Trigonal Zr2WMo3N6 from first principles

The starting structure is that of MoN (P6_3/mmc), with 1/3 of the Mo replaced by Zr and 1/6 of the Mo replaced by W in one ordered arrangement.

Method
We optimised the atoms and lattice with plane-wave r2SCAN in VASP, keeping the symmetry. For comparison we relaxed it with PBEsol (VASP) and the machine-learned potential PET-OMat-S.

Computing times, on virtual CPUs of a shared Intel Xeon server
Method | k-points | One run
r2SCAN (VASP) | 14×14×2 | 3.7 min on 4 CPUs
PBEsol (VASP) | 14×14×2 | 3.8 min on 2 CPUs
PET-OMat-S | n/a | under 1 s on 1 CPU
One run is the wall time to compute the 12-atom cell from scratch, at fixed geometry with those k-points, plus any analysis of its bands, orbitals and charges, which differs between methods.

A machine-learned potential finds that this structure, once disturbed, distorts and gains at least 17 meV per atom. The density of states is a broadened average over interpolated bands, and can be 20% or more from the value at the Fermi level itself. The k-mesh alone can make changes of about 3% in the density of states, so its trend here is hardly resolved.

Properties
Property | r2SCAN | PBEsol | PET-OMat-S
Formation energy (eV/atom) | −0.782 | −0.873 | −0.704
Volume per atom (Å³) | 10.72 | 10.50 | 10.79
Bulk modulus (GPa) | n/a | n/a | 293
Density of states within 0.4 eV of E_F (states/eV per atom) | 0.37 | 0.37 | n/a

It has no band gap in r2SCAN.

Stability
At 0 K, PET-OMat-S finds it unstable, with imaginary vibration in a supercell of 48 atoms (down to 181i cm⁻¹).

Structure
data_Zr2WMo3N6
_symmetry_space_group_name_H-M 'P3m1'
_symmetry_Int_Tables_number 156
_cell_length_a 2.92
_cell_length_b 2.92
_cell_length_c 17.426
_cell_angle_alpha 90
_cell_angle_beta 90
_cell_angle_gamma 120
loop_
_atom_site_label
_atom_site_fract_x
_atom_site_fract_y
_atom_site_fract_z
N1 0.6667 0.3333 0.0857
N2 0.3333 0.6667 0.2469
N3 0.6667 0.3333 0.4073
N4 0.3333 0.6667 0.5867
N5 0.6667 0.3333 0.7458
N6 0.3333 0.6667 0.9267
Zr1 0 0 0.4977
Zr2 0 0 0.8346
Mo1 0 0 0.1681
Mo2 0 0 0.3292
Mo3 0 0 0.6662
W1 0 0 0.0052